Monoclinic Sc6ZrSnO2 from first principles

This crystal was derived from Sc3ZrO (Cm) by replacing 50% of the Zr by Hf in an ordered pattern, then replacing Hf by Sn.

Method
Our DFT code relaxed the cell in r2SCAN, with our DFT code's soft PAW datasets, plane waves to 500 eV, Gaussian smearing of 0.1 eV. A copy was also relaxed with the hybrid HSE06 (our DFT code) and PBEsol (our DFT code).

Computing times, on virtual CPUs of a shared AMD EPYC server
Method | k-points | One run
r2SCAN (our DFT code) | 6×6×6 | 2.3 min on 1 CPU
PBEsol (our DFT code) | 6×6×6 | 95 s on 1 CPU
r2SCAN (our DFT code, second run) | 6×6×6 | 3.3 min on 2 CPUs
MS0 (VASP) | 6×6×6 | not given
HSE06 (our DFT code) | 6×6×6 | 2.7 min on 8 CPUs
One run is the wall time to compute the 10-atom cell from scratch, at fixed geometry with those k-points, plus any analysis of its bands, orbitals and charges, which differs between methods.

HSE06 tends to make a metal's bands too wide and its moments too large, so a GGA is often nearer to measurement. The density of states is a broadened average over interpolated bands, and can be 20% or more from the value at the Fermi level itself.

Structure
The crystal is monoclinic, Cm (No. 8), with a = 10.376 Å, b = 6.312 Å, c = 5.698 Å, β = 90.1°. Its sites are O 2a (0.1283, 0, 0.704), 2a (0.8750, 0, 0.696); Sc 2a (0.9969, 0, 0.014), 2a (0.2473, 0, 0.366), 4b (0.0029, 0.245, 0.527), 4b (0.2507, 0.253, 0.832); Sn 2a (0.5009, 0, 0.029); Zr 2a (0.7551, 0, 0.358).

Properties
Formation energy (eV/atom): r2SCAN gives −1.437, HSE06 gives −1.374, PBEsol gives −1.395
Volume per atom (Å³): r2SCAN gives 18.66, HSE06 gives 18.72, PBEsol gives 18.00
Bulk modulus (GPa): r2SCAN gives 89, PBEsol gives 90
Density of states at E_F (states/eV per atom): r2SCAN gives 0.92, HSE06 gives 0.65, PBEsol gives 1.05
Shear modulus (GPa): r2SCAN gives 41, PBEsol gives 43
Debye temperature from elasticity (K): r2SCAN gives 374, PBEsol gives 381

It has no band gap in r2SCAN, and the states at the Fermi level are mainly Sc d. It has none in HSE06 either.

Stability
At 0 K, PBEsol finds no imaginary vibration at the zone centre.